Computed properties of TaZrMo2P4 (Pmm2)

This crystal was modelled from TaNbMo2P4 (Pmm2; itself made from MoP by substitution) by replacing Nb by Zr.

Our DFT code relaxed the cell in r2SCAN, with our DFT code's soft PAW datasets, plane waves to 500 eV, Gaussian smearing of 0.1 eV. A copy was also relaxed with the hybrid HSE06 (our DFT code) and PBEsol (our DFT code).

Computing times, on virtual CPUs of a shared AMD EPYC server
Method | k-points | One run
r2SCAN (our DFT code) | 11×6×6 | 94 s on 1 CPU
PBEsol (our DFT code) | 11×6×6 | 54 s on 1 CPU
mBEEF (VASP) | 11×6×6 | not given
r2SCAN+SOC (our DFT code) | 11×6×6 | 2 min on 2 CPUs
HSE06 (our DFT code) | 9×5×5 | 65 s on 4 CPUs
One run is the wall time to compute the 8-atom cell from scratch, at fixed geometry with those k-points, plus any analysis of its bands, orbitals and charges, which differs between methods.

The formation energy's elemental references include orthorhombic P. The resistivity is only the part that phonons cause in a perfect, ordered crystal, by the Boltzmann equation with harmonic phonons and no thermal expansion. In tests, half of 74 compounds measured 1.1 to 2 times r2SCAN's value, or 1.2 to 2.1 times PBEsol's, in part from their defects. A quarter measured more, carbides often several times as much, and a few about a third less than was computed. Spin-orbit coupling is left out, and can matter with Ta: in tests with Ta, W, Re, Ir and Pt, leaving it out put the resistivity 4 to 36% low. The mean over directions is the inverse of the mean conductivity, and is near a polycrystal's value. HSE06 tends to make a metal's bands too wide and its moments too large, so a GGA is often nearer to measurement.

The crystal is orthorhombic, Pmm2 (No. 25), with a = 3.323 Å, b = 6.574 Å, c = 5.768 Å. Its sites are P 2h (1/2, 0.251, 0.838), 2g (0, 0.262, 0.330); Zr 1c (1/2, 0, 0.500); Mo 1a (0, 0, 0.998), 1d (1/2, 1/2, 0.499); Ta 1b (0, 1/2, 0.000).

Property | Method and value
Formation energy (eV/atom) | r2SCAN gives −0.921, HSE06 gives −0.964, PBEsol gives −0.947
Volume per atom (Å³) | r2SCAN gives 15.75, HSE06 gives 15.45, PBEsol gives 15.35
Resistivity from phonons at 300 K (mean over directions), in μΩ cm | r2SCAN gives 37.8, PBEsol gives 33.0
Bulk modulus (GPa) | HSE06 gives 205, PBEsol gives 201

It has no band gap in r2SCAN. It has none in HSE06 either.

At 0 K, r2SCAN finds no imaginary vibration in a supercell of 128 atoms.